Relaxed structures: Cd2SnGeO6

In Cd2SnGeO6, one Ge atom in 4 was replaced by Al, Ga or Bi. All runs used one cell of 40 atoms, in which the atoms and the lattice relaxed.

Bi substituting for Ge in Cd2SnGeO6 (R3), 1 in 4, spin-polarized, relaxed in PBE:
{"group": "R3", "cell": {"a": 11.076, "c": 14.039}, "sites": [["Bi", "3a", 0, 0, 0.5012], ["Cd", "3a", 0, 0, 0.2596], ["Cd", "3a", 0, 0, 0.7744], ["Cd", "9b", 0.0118, 0.5035, 0.7715], ["Cd", "9b", 0.169, 0.8267, 0.6076], ["Ge", "9b", 0.0016, 0.5011, 0.5019], ["O", "9b", 0, 0.6979, 0.2338], ["O", "9b", 0.0096, 0.3048, 0.75], ["O", "9b", 0.0154, 0.8104, 0.7423], ["O", "9b", 0.017, 0.8562, 0.4015], ["O", "9b", 0.0387, 0.169, 0.9078], ["O", "9b", 0.1385, 0.464, 0.9074], ["O", "9b", 0.1785, 0.1354, 0.0779], ["O", "9b", 0.18, 0.4825, 0.2429], ["Sn", "3a", 0, 0, 0.0015], ["Sn", "9b", 0.0002, 0.4996, 0.0028]]}
